Relaxed structures: Ti4PdCu

In Ti4PdCu, a fraction x of the Cu atoms was replaced by Co. Every composition used one cell of 12 atoms with 2 of these sites, and the atoms and the lattice relaxed.

Ti4PdCu (P2/m), relaxed in r2SCAN (VASP):
{"group": "P2/m", "cell": {"a": 4.143, "b": 4.15, "c": 5.857, "beta": 110.69}, "sites": [["Cu", "1e", 0.5, 0.5, 0], ["Pd", "1a", 0, 0, 0], ["Ti", "2m", 0.3372, 0, 0.6744], ["Ti", "2n", 0.1644, 0.5, 0.3288]]}

Ti4PdCu (started in P2/m), relaxed in PBEsol (Quantum ESPRESSO) (doubtful: it relaxed to a cell whose proportions differ from the given one's by over 8%):
{"group": "Cmmm", "cell": {"a": 4.106, "b": 10.85, "c": 4.112}, "sites": [["Cu", "2c", 0, 0.5, 0.5], ["Pd", "2a", 0, 0, 0], ["Ti", "4i", 0, 0.3368, 0], ["Ti", "4j", 0, 0.1646, 0.5]]}

Ti8Pd2CoCu (C2/m), relaxed in PBEsol (Quantum ESPRESSO) (doubtful: it relaxed to a cell whose proportions differ from the given one's by over 8%):
{"group": "C2/m", "cell": {"a": 8.595, "b": 8.593, "c": 5.313, "beta": 113.86}, "sites": [["Co", "2b", 0, 0.5, 0], ["Cu", "2a", 0, 0, 0], ["Pd", "4e", 0.25, 0.25, 0], ["Ti", "4i", 0.1659, 0.5, 0.6786], ["Ti", "4i", 0.1725, 0, 0.6751], ["Ti", "8j", 0.0805, 0.2539, 0.3214]]}

Ti4PdCo (P2/m), relaxed in r2SCAN (VASP):
{"group": "P2/m", "cell": {"a": 4.303, "b": 4.291, "c": 5.356, "beta": 113.67}, "sites": [["Co", "1e", 0.5, 0.5, 0], ["Pd", "1a", 0, 0, 0], ["Ti", "2m", 0.3411, 0, 0.682], ["Ti", "2n", 0.1612, 0.5, 0.3223]]}

Ti4PdCo (P2/m), relaxed in PBEsol (Quantum ESPRESSO) (doubtful: it relaxed to a cell whose proportions differ from the given one's by over 8%):
{"group": "P2/m", "cell": {"a": 4.277, "b": 4.267, "c": 5.277, "beta": 113.89}, "sites": [["Co", "1e", 0.5, 0.5, 0], ["Pd", "1a", 0, 0, 0], ["Ti", "2m", 0.3408, 0, 0.6814], ["Ti", "2n", 0.1612, 0.5, 0.3224]]}
